Ti3CrFe4S8 (P-3m1)

Ti3CrFe4S8 was modelled from TiFeSe2 (P-3m1; itself made from TiS by substitution) by replacing Se by S, then replacing 25% of the Ti by Cr in an ordered pattern.

Method
We optimised the atoms and lattice with plane-wave PBE in GPAW, keeping the symmetry. We then ran LDA (VASP) on the result. For comparison we relaxed it with the machine-learned potential SevenNet-l3i5.

Computing times, on virtual CPUs of a shared server
Method | k-points | One run
PBE (GPAW) | 5×5×5 | 2.8 min on 8 CPUs
LDA (VASP) | 5×5×5 | not given
SevenNet-l3i5 | n/a | 1 s on 1 CPU
One run is the wall time to compute the 16-atom cell from scratch, at fixed geometry with those k-points, plus any analysis of its bands, orbitals and charges, which differs between methods.

A machine-learned potential finds that this structure, once disturbed, distorts and gains at least 11 meV per atom. The formation energy's elemental references include the S8 molecule. Bulk Ti3CrFe4S8 was computed with parallel spins. At its relaxed geometry under PBE, the lower of two antiparallel starts ends within 15 meV per magnetic atom, so the true order is left open.

Structure
The crystal is trigonal (P-3m1). Its primitive cell in POSCAR format:
Ti3CrFe4S8
1.0
-5.991 0 0
0 -3.3474 -5.7978
0 -3.3474 5.7978
Cr Ti Fe S
1 3 4 8
Direct
0.5 0 0
0.5 0 0.5
0.5 0.5 0
0.5 0.5 0.5
0 0 0
0 0 0.5
0 0.5 0
0 0.5 0.5
0.7509 0.6715 0.8357
0.7578 0.6667 0.3333
0.7509 0.1643 0.8357
0.7509 0.1643 0.3285
0.2491 0.8357 0.6715
0.2491 0.8357 0.1643
0.2422 0.3333 0.6667
0.2491 0.3285 0.1643

Properties
Formation energy (eV/atom): PBE gives −0.764, SevenNet-l3i5 gives −0.732
Spin moment per atom (μB): PBE gives 0.77, LDA gives 0.73
Volume per atom (Å³): PBE gives 14.53, SevenNet-l3i5 gives 13.25
Bulk modulus (GPa): SevenNet-l3i5 gives 135

It has no band gap in PBE, and the states at the Fermi level are mainly Fe d and Ti d.

Stability
At 0 K, SevenNet-l3i5 finds it unstable, with imaginary vibration at the zone centre (down to 136i cm⁻¹).